Relaxed structures: MnPtBr6

In MnPtBr6, every Pt atom was replaced by Sn, Hf or Ir. Each began in the structure of MnPtBr6, and the atoms and the lattice relaxed within its symmetry.

MnPtBr6 (R-3), spin-polarized, relaxed in PBEsol (our DFT code):
{"group": "R-3", "cell": {"a": 6.36, "c": 17.16}, "sites": [["Br", "18f", 0.0022, 0.3237, 0.5833], ["Mn", "3a", 0, 0, 0], ["Pt", "3b", 0, 0, 0.5]]}

MnPtBr6 (R-3), spin-polarized, relaxed in r2SCAN+rVV10 (our DFT code):
{"group": "R-3", "cell": {"a": 6.374, "c": 17.485}, "sites": [["Br", "18f", 0.0069, 0.6821, 0.4182], ["Mn", "3a", 0, 0, 0], ["Pt", "3b", 0, 0, 0.5]]}

MnPtBr6 (R-3), spin-polarized, relaxed in vdW-DF-cx (SIESTA):
{"group": "R-3", "cell": {"a": 6.27, "c": 17.181}, "sites": [["Br", "18f", 0.0038, 0.3442, 0.9166], ["Mn", "3a", 0, 0, 0], ["Pt", "3b", 0, 0, 0.5]]}

MnSnBr6 (R-3), spin-polarized, relaxed in r2SCAN (our DFT code):
{"group": "R-3", "cell": {"a": 6.652, "c": 18.114}, "sites": [["Br", "18f", 0.0042, 0.3419, 0.2501], ["Mn", "3a", 0, 0, 0], ["Sn", "3b", 0, 0, 0.5]]}

MnSnBr6 (R-3), spin-polarized, relaxed in PBEsol (our DFT code):
{"group": "R-3", "cell": {"a": 6.569, "c": 17.842}, "sites": [["Br", "18f", 0.0036, 0.6742, 0.0817], ["Mn", "3a", 0, 0, 0], ["Sn", "3b", 0, 0, 0.5]]}

MnSnBr6 (R-3), spin-polarized, relaxed in HSE06 (our DFT code):
{"group": "R-3", "cell": {"a": 6.716, "c": 18.108}, "sites": [["Br", "18f", 0.0062, 0.3254, 0.5828], ["Mn", "3a", 0, 0, 0], ["Sn", "3b", 0, 0, 0.5]]}

MnSnBr6 (R-3), spin-polarized, relaxed in HISS (our DFT code):
{"group": "R-3", "cell": {"a": 6.649, "c": 18.048}, "sites": [["Br", "18f", 0.0015, 0.6783, 0.5824], ["Mn", "3a", 0, 0, 0], ["Sn", "3b", 0, 0, 0.5]]}

MnIrBr6 (R-3), spin-polarized, relaxed in PBEsol (our DFT code):
{"group": "R-3", "cell": {"a": 6.24, "c": 17.022}, "sites": [["Br", "18f", 0.0036, 0.329, 0.4173], ["Ir", "3b", 0, 0, 0.5], ["Mn", "3a", 0, 0, 0]]}

MnIrBr6 (R-3), spin-polarized, relaxed in r2SCAN+rVV10 (our DFT code):
{"group": "R-3", "cell": {"a": 6.33, "c": 17.255}, "sites": [["Br", "18f", 0.0047, 0.6561, 0.0852], ["Ir", "3b", 0, 0, 0.5], ["Mn", "3a", 0, 0, 0]]}

MnIrBr6 (R-3), spin-polarized, relaxed in HSE06 (our DFT code) (doubtful):
{"group": "R-3", "cell": {"a": 6.517, "c": 34.719}, "sites": [["Br", "18f", 0.0054, 0.3155, 0.2903], ["Br", "18f", 0.0055, 0.316, 0.7904], ["Ir", "6c", 0, 0, 0.2499], ["Mn", "3a", 0, 0, 0], ["Mn", "3b", 0, 0, 0.5]]}

MnIrBr6 (R-3), spin-polarized, relaxed in HISS (our DFT code) (doubtful):
{"group": "R-3", "cell": {"a": 6.48, "c": 34.792}, "sites": [["Br", "18f", 0.0077, 0.6909, 0.2902], ["Br", "18f", 0.0078, 0.6903, 0.7901], ["Ir", "6c", 0, 0, 0.2499], ["Mn", "3a", 0, 0, 0], ["Mn", "3b", 0, 0, 0.5]]}

MnIrBr6 (R-3), spin-polarized, relaxed in vdW-DF-cx (SIESTA):
{"group": "R-3", "cell": {"a": 6.191, "c": 16.994}, "sites": [["Br", "18f", 0.0063, 0.3264, 0.2495], ["Ir", "3b", 0, 0, 0.5], ["Mn", "3a", 0, 0, 0]]}

MnHfBr6 (R-3), held on the lattice of MnPtBr6, spin-polarized, relaxed in r2SCAN (our DFT code):
{"group": "R-3", "cell": {"a": 6.465, "c": 17.546}, "sites": [["Br", "18f", 0.0013, 0.3401, 0.9165], ["Hf", "3b", 0, 0, 0.5], ["Mn", "3a", 0, 0, 0]]}

MnHfBr6 (R-3), held on the lattice of MnPtBr6, spin-polarized, relaxed in PBEsol (our DFT code):
{"group": "R-3", "cell": {"a": 6.36, "c": 17.16}, "sites": [["Br", "18f", 0.0026, 0.6762, 0.2505], ["Hf", "3b", 0, 0, 0.5], ["Mn", "3a", 0, 0, 0]]}

MnHfBr6 (R-3), held on the lattice of MnPtBr6, spin-polarized, relaxed in HSE06 (our DFT code):
{"group": "R-3", "cell": {"a": 6.513, "c": 17.566}, "sites": [["Br", "18f", 0.0013, 0.6609, 0.0837], ["Hf", "3b", 0, 0, 0.5], ["Mn", "3a", 0, 0, 0]]}

MnHfBr6 (R-3), held on the lattice of MnPtBr6, spin-polarized, relaxed in HISS (our DFT code):
{"group": "R-3", "cell": {"a": 6.46, "c": 17.559}, "sites": [["Br", "18f", 0.0019, 0.3429, 0.9162], ["Hf", "3b", 0, 0, 0.5], ["Mn", "3a", 0, 0, 0]]}
